Relaxed structures: PtSeO4

Hydrostatic pressure was applied to PtSeO4. The atoms and the lattice relaxed at each pressure.

PtSeO4 (Cmcm), relaxed in HSE06 (our DFT code):
{"group": "Cmcm", "cell": {"a": 6.511, "b": 6.905, "c": 6.362}, "sites": [["O", "8f", 0, 0.286, 0.5368], ["O", "8g", 0.1857, 0.0393, 0.25], ["Pt", "4a", 0, 0, 0], ["Se", "4c", 0, 0.43, 0.75]]}

PtSeO4 (Cmcm), relaxed in LDA (our DFT code):
{"group": "Cmcm", "cell": {"a": 6.435, "b": 6.566, "c": 6.403}, "sites": [["O", "8f", 0, 0.2977, 0.5363], ["O", "8g", 0.1834, 0.0493, 0.25], ["Pt", "4a", 0, 0, 0], ["Se", "4c", 0, 0.4559, 0.75]]}

PtSeO4 (Cmcm), relaxed in optB88-vdW (CP2K):
{"group": "Cmcm", "cell": {"a": 6.603, "b": 6.767, "c": 6.552}, "sites": [["O", "8f", 0, 0.2965, 0.5322], ["O", "8g", 0.184, 0.0469, 0.25], ["Pt", "4a", 0, 0, 0], ["Se", "4c", 0, 0.4497, 0.75]]}

PtSeO4 (Cmcm), at 2.5 GPa, relaxed in HSE06 (our DFT code):
{"group": "Cmcm", "cell": {"a": 6.461, "b": 6.773, "c": 6.365}, "sites": [["O", "8f", 0, 0.2903, 0.5373], ["O", "8g", 0.1857, 0.0412, 0.25], ["Pt", "4a", 0, 0, 0], ["Se", "4c", 0, 0.4384, 0.75]]}

PtSeO4 (Cmcm), at 2.5 GPa, relaxed in PBEsol (VASP):
{"group": "Cmcm", "cell": {"a": 6.456, "b": 6.588, "c": 6.444}, "sites": [["O", "8f", 0, 0.2988, 0.5355], ["O", "8g", 0.184, 0.0504, 0.25], ["Pt", "4a", 0, 0, 0], ["Se", "4c", 0, 0.4581, 0.75]]}

PtSeO4 (Cmcm), at 2.5 GPa, relaxed in r2SCAN (our DFT code):
{"group": "Cmcm", "cell": {"a": 6.474, "b": 6.723, "c": 6.436}, "sites": [["O", "8f", 0, 0.2939, 0.5376], ["O", "8g", 0.1846, 0.048, 0.25], ["Pt", "4a", 0, 0, 0], ["Se", "4c", 0, 0.4439, 0.75]]}

PtSeO4 (Cmcm), at 2.5 GPa, relaxed in LDA (our DFT code):
{"group": "Cmcm", "cell": {"a": 6.386, "b": 6.482, "c": 6.397}, "sites": [["O", "8f", 0, 0.3002, 0.5371], ["O", "8g", 0.1836, 0.0517, 0.25], ["Pt", "4a", 0, 0, 0], ["Se", "4c", 0, 0.4624, 0.75]]}

PtSeO4 (Cmcm), at 2.5 GPa, relaxed in r2SCAN+rVV10 (our DFT code):
{"group": "Cmcm", "cell": {"a": 6.436, "b": 6.639, "c": 6.441}, "sites": [["O", "8f", 0, 0.2966, 0.5381], ["O", "8g", 0.1845, 0.0504, 0.25], ["Pt", "4a", 0, 0, 0], ["Se", "4c", 0, 0.4499, 0.75]]}

PtSeO4 (Cmcm), at 5 GPa, relaxed in HSE06 (our DFT code):
{"group": "Cmcm", "cell": {"a": 6.416, "b": 6.669, "c": 6.365}, "sites": [["O", "8f", 0, 0.2936, 0.5379], ["O", "8g", 0.1856, 0.0431, 0.25], ["Pt", "4a", 0, 0, 0], ["Se", "4c", 0, 0.4451, 0.75]]}

PtSeO4 (Cmcm), at 5 GPa, relaxed in PBEsol (VASP):
{"group": "Cmcm", "cell": {"a": 6.407, "b": 6.502, "c": 6.438}, "sites": [["O", "8f", 0, 0.3014, 0.5362], ["O", "8g", 0.1842, 0.0526, 0.25], ["Pt", "4a", 0, 0, 0], ["Se", "4c", 0, 0.4649, 0.75]]}

PtSeO4 (Cmcm), at 5 GPa, relaxed in r2SCAN (our DFT code):
{"group": "Cmcm", "cell": {"a": 6.425, "b": 6.624, "c": 6.435}, "sites": [["O", "8f", 0, 0.297, 0.5383], ["O", "8g", 0.1846, 0.0503, 0.25], ["Pt", "4a", 0, 0, 0], ["Se", "4c", 0, 0.4507, 0.75]]}

PtSeO4 (Cmcm), at 5 GPa, relaxed in LDA (our DFT code):
{"group": "Cmcm", "cell": {"a": 6.341, "b": 6.408, "c": 6.391}, "sites": [["O", "8f", 0, 0.3024, 0.5378], ["O", "8g", 0.1837, 0.0537, 0.25], ["Pt", "4a", 0, 0, 0], ["Se", "4c", 0, 0.4684, 0.75]]}

PtSeO4 (Cmcm), at 5 GPa, relaxed in r2SCAN+rVV10 (our DFT code):
{"group": "Cmcm", "cell": {"a": 6.389, "b": 6.552, "c": 6.438}, "sites": [["O", "8f", 0, 0.2992, 0.5388], ["O", "8g", 0.1846, 0.0524, 0.25], ["Pt", "4a", 0, 0, 0], ["Se", "4c", 0, 0.456, 0.75]]}

PtSeO4 (Cmcm), at 7.5 GPa, relaxed in HSE06 (our DFT code) (doubtful: two programs disagree under PBEsol):
{"group": "Cmcm", "cell": {"a": 6.373, "b": 6.581, "c": 6.364}, "sites": [["O", "8f", 0, 0.2963, 0.5385], ["O", "8g", 0.1856, 0.0448, 0.25], ["Pt", "4a", 0, 0, 0], ["Se", "4c", 0, 0.4511, 0.75]]}

PtSeO4 (Cmcm), at 7.5 GPa, relaxed in PBEsol (VASP) (doubtful: two programs disagree under PBEsol):
{"group": "Cmcm", "cell": {"a": 6.362, "b": 6.432, "c": 6.431}, "sites": [["O", "8f", 0, 0.3034, 0.5369], ["O", "8g", 0.1844, 0.0546, 0.25], ["Pt", "4a", 0, 0, 0], ["Se", "4c", 0, 0.4706, 0.75]]}

PtSeO4 (Cmcm), at 7.5 GPa, relaxed in r2SCAN (our DFT code) (doubtful: two programs disagree under PBEsol):
{"group": "Cmcm", "cell": {"a": 6.38, "b": 6.542, "c": 6.431}, "sites": [["O", "8f", 0, 0.2994, 0.5389], ["O", "8g", 0.1847, 0.0522, 0.25], ["Pt", "4a", 0, 0, 0], ["Se", "4c", 0, 0.4564, 0.75]]}

PtSeO4 (Cmcm), at 7.5 GPa, relaxed in LDA (our DFT code):
{"group": "Cmcm", "cell": {"a": 6.299, "b": 6.348, "c": 6.385}, "sites": [["O", "8f", 0, 0.3042, 0.5384], ["O", "8g", 0.184, 0.0555, 0.25], ["Pt", "4a", 0, 0, 0], ["Se", "4c", 0, 0.4733, 0.75]]}

PtSeO4 (Cmcm), at 7.5 GPa, relaxed in r2SCAN+rVV10 (our DFT code):
{"group": "Cmcm", "cell": {"a": 6.346, "b": 6.48, "c": 6.434}, "sites": [["O", "8f", 0, 0.3013, 0.5394], ["O", "8g", 0.1847, 0.0541, 0.25], ["Pt", "4a", 0, 0, 0], ["Se", "4c", 0, 0.4613, 0.75]]}

PtSeO4 (Cmcm), at 7.5 GPa, relaxed in optB88-vdW (CP2K):
{"group": "Cmcm", "cell": {"a": 6.449, "b": 6.512, "c": 6.522}, "sites": [["O", "8f", 0, 0.3037, 0.5343], ["O", "8g", 0.1845, 0.0542, 0.25], ["Pt", "4a", 0, 0, 0], ["Se", "4c", 0, 0.4693, 0.75]]}
